Relaxed structures: BiSbAs2O8

In BiSbAs2O8, one As atom in 6 (site 2 of 2) was replaced by Si, Mo or W. All runs used one cell of 36 atoms, in which the atoms and the lattice relaxed.

Si substituting for As (site 2 of 2) in BiSbAs2O8 (Pm), 1 in 6, relaxed in rVV10:
36
Lattice="0 7.2105 0 -5.3834 0 5.1285 9.1713 0 4.982" pbc="T T T"
Sb 0.774 3.605 0.914
O 0.719 1.317 1.03
O 0.719 5.893 1.03
O -1.181 3.605 1.516
O -1.791 0 2.022
As 1.353 0 1.96
O 3.062 0 2.012
O 1.4 3.605 2.89
As -1.895 3.605 3.1
Si 3.026 3.605 3.135
O 5.743 0 3.548
O 0.873 0 3.618
O -1.368 2.312 4.104
O 3.59 2.368 4.078
O 3.59 4.843 4.078
O -1.368 4.898 4.104
Bi -1.236 0 4.443
Bi 3.642 0 4.404
Sb 4.766 3.605 5.573
Sb 0.017 3.605 5.881
O 5.02 1.306 5.996
O 5.02 5.904 5.996
O 0.146 1.314 6.087
O 0.146 5.896 6.087
O 2.973 3.605 6.509
O -1.781 3.605 6.723
As 5.672 0 6.944
As 0.807 0 7.01
O 2.517 0 7.045
O 5.592 3.605 7.75
O 0.76 3.605 7.974
As 2.485 3.605 8.19
O 5.206 0 8.607
O 3.039 2.278 9.084
O 3.039 4.933 9.084
Bi 3.109 0 9.464
